Crystal record: Rh2CuAgAl8 (P-1)

This crystal was modelled from RuCuAl4 (C2/m; itself made from RuAl2 by substitution) by replacing Ru by Rh, then replacing 50% of the Cu by Ag in an ordered pattern.

Structure relaxed by PBEsol in our DFT code. Relaxed separately: the hybrid HSE06 (our DFT code) and the machine-learned potential PET-MAD-S 1.6.

Computing times, on virtual CPUs of a shared Intel Xeon server
Method | k-points | One run
PBEsol (our DFT code) | 7×6×5 | 2.6 min on 1 CPU
r2SCAN (our DFT code) | 7×6×5 | 3.8 min on 2 CPUs
OFR2 (VASP) | 7×6×5 | not given
HSE06 (our DFT code) | 7×6×5 | 7 min on 16 CPUs
PET-MAD-S 1.6 | n/a | under 1 s on 1 CPU
One run is the wall time to compute the 12-atom cell from scratch, at fixed geometry with those k-points, plus any analysis of its bands, orbitals and charges, which differs between methods.

HSE06 tends to make a metal's bands too wide and its moments too large, so a GGA is often nearer to measurement. The density of states is a broadened average over interpolated bands, and can be 20% or more from the value at the Fermi level itself.

The crystal is triclinic (P-1). Its primitive cell in extended XYZ format, in Å:
12
Lattice="-4.2959 -1.7956 0.0098 -2.2135 1.7806 -5.643 4.298 -5.3917 -0.032" pbc="T T T"
Al -1.536 -0.06 -3.682
Al -1.472 -3.548 -3.811
Al -3.948 -0.081 -4.631
Al 0.343 -1.747 -4.689
Al 1.736 -5.326 -1.034
Al -2.554 -3.66 -0.976
Al -0.676 -5.347 -1.983
Al -0.739 -1.859 -1.855
Ag 0 0 0
Cu 0.001 -3.594 -0.011
Rh 1.041 -3.526 -2.856
Rh -3.253 -1.881 -2.81

At 0 K, PBEsol finds no imaginary vibration at the zone centre. Its PBEsol energy of mixing from RhCuAl4 and RhAgAl4 in the C2/m structure is +3 meV/atom.

Property | PBEsol | HSE06 | PET-MAD-S 1.6
Formation energy (eV/atom) | −0.391 | −0.466 | −0.398
Volume per atom (Å³) | 14.56 | 14.71 | 14.45
Bulk modulus (GPa) | 124 | n/a | 121
Density of states within 0.4 eV of E_F (states/eV per atom) | 0.28 | 0.21 | n/a
Shear modulus (GPa) | 42 | n/a | 51

It has no band gap in PBEsol. It has none in HSE06 either.